Crystal record: Al2SSe2 (Cc)

Al2SSe2 was modelled from Ga2SSe2 (Cc) by replacing Ga by Al.

Method
VASP relaxed the cell in PBEsol, with PBE PAW potentials (Al, S, Se), a 450 eV cutoff, Gaussian smearing of 0.02 eV. That geometry also served for the hybrid HSE06 (VASP). A copy was also relaxed with the machine-learned potential PET-OMat-S.

Computing times, on virtual CPUs of a shared AMD EPYC server
Method | k-points | One run
PBEsol (VASP) | 4×4×4 | 67 s on 1 CPU
TPSSh (VASP) | 3×3×2 | 2.5 min on 4 CPUs
HSE06 (VASP) | 3×3×3 | 2.6 min on 8 CPUs
PET-OMat-S | n/a | under 1 s on 1 CPU
One run is the wall time to compute the 10-atom cell from scratch, at fixed geometry with those k-points, plus any analysis of its bands, orbitals and charges, which differs between methods. Semilocal runs correct the energies, forces and stresses of HSE06 (VASP) for a coarse k-mesh, and a single run's time leaves them out.

The formation energy's elemental references include the S8 molecule. The HSE06 k-mesh is coarse, which can put its gap about 0.05 eV off.

Structure
The crystal is monoclinic (Cc). Its primitive cell in POSCAR format:
Al2SSe2
1.0
5.7542 -3.2905 -0.0061
5.7542 3.2905 -0.0061
-3.7758 0 6.2444
S Al Se
2 4 4
Direct
0.1126 0.2821 0.6197
0.2821 0.1126 0.1197
0.9367 0.0648 0.0046
0.0648 0.9367 0.5046
0.7603 0.5528 0.4958
0.5528 0.7603 0.9958
0.5986 0.4394 0.1075
0.4394 0.5986 0.6075
0.9606 0.7566 0.1148
0.7566 0.9606 0.6148

Al has 1 S at 2.19 and 3 Se at 2.43 to 2.45 Å.

Stability
At 0 K, PBEsol finds no imaginary vibration at the zone centre.

Properties
Property | Method and value
Band gap (eV) | PBEsol gives 2.52, HSE06 gives 3.69
Formation energy (eV/atom) | PBEsol gives −0.886, PET-OMat-S gives −0.917
Volume per atom (Å³) | PBEsol gives 23.63, PET-OMat-S gives 25.15
Mean static permittivity | PBEsol gives 9.5
Bulk modulus (GPa) | PBEsol gives 31, PET-OMat-S gives 26
Harmonic-mean electron mass (m_e) | PBEsol gives 0.223, HSE06 gives 0.243

In PBEsol the gap is direct; the valence edge is mainly S p and Se p; the conduction edge is mainly Se s and Al s. MS-B86bl in the program VASP has no result, as its relaxation didn't settle in 14 steps.